Relaxed structures: NaNO2

Films of NaNO2 with (100) faces were cut to different thicknesses. Each has the bulk's composition, and bare surfaces. The in-plane lattice was held at the bulk's, and all atoms relaxed.

The (100) surface of NaNO2 (Imm2), 3.5 Å film, relaxed in r2SCAN (VASP):
8
Lattice="5.3831 0 0 0 5.4918 0 0 0 14.7736" pbc="T T F"
N 2.692 2.086 6.434
O 1.629 2.77 6.433
O 3.754 2.77 6.433
Na 2.692 4.945 6.841
Na 0 2.199 7.932
O 1.062 0.024 8.341
O 4.321 0.024 8.341
N 0 4.831 8.34

The (100) surface of NaNO2 (Imm2), 5.3 Å film, relaxed in r2SCAN (VASP):
12
Lattice="5.3831 0 0 0 5.4918 0 0 0 16.5471" pbc="T T F"
N 2.692 2.076 6.526
O 1.626 2.756 6.536
O 3.757 2.756 6.536
Na 2.692 4.959 6.671
O 1.06 0.015 8.274
O 4.324 0.015 8.274
Na 0 2.279 8.274
N 0 4.815 8.274
Na 2.692 4.959 9.876
N 2.692 2.076 10.021
O 1.626 2.756 10.011
O 3.757 2.756 10.011

The (100) surface of NaNO2 (Imm2), 7.1 Å film, relaxed in r2SCAN (VASP):
16
Lattice="5.3831 0 0 0 5.4918 0 0 0 18.3207" pbc="T T F"
N 2.692 2.071 6.5
O 1.627 2.752 6.499
O 3.756 2.752 6.499
Na 2.692 4.949 6.774
Na 0 2.272 8.127
N 0 4.819 8.336
O 1.062 0.016 8.354
O 4.322 0.016 8.354
N 2.692 2.073 9.984
O 1.63 2.762 9.967
O 3.753 2.762 9.967
Na 2.692 5.018 10.194
Na 0 2.203 11.546
O 1.065 0.007 11.822
O 4.319 0.007 11.822
N 0 4.817 11.821

The (100) surface of NaNO2 (Imm2), 8.9 Å film, relaxed in r2SCAN (VASP):
20
Lattice="5.3831 0 0 0 5.4918 0 0 0 20.0943" pbc="T T F"
N 2.692 2.069 6.528
O 1.626 2.75 6.533
O 3.757 2.75 6.533
Na 2.692 4.95 6.725
Na 0 2.272 8.22
O 1.061 0.012 8.319
O 4.322 0.012 8.319
N 0 4.814 8.317
N 2.692 2.073 10.047
O 1.627 2.759 10.047
O 3.756 2.759 10.047
Na 2.692 5.015 10.047
O 1.061 0.012 11.775
O 4.322 0.012 11.775
N 0 4.814 11.777
Na 0 2.272 11.875
Na 2.692 4.95 13.369
N 2.692 2.069 13.566
O 1.626 2.75 13.562
O 3.757 2.75 13.562
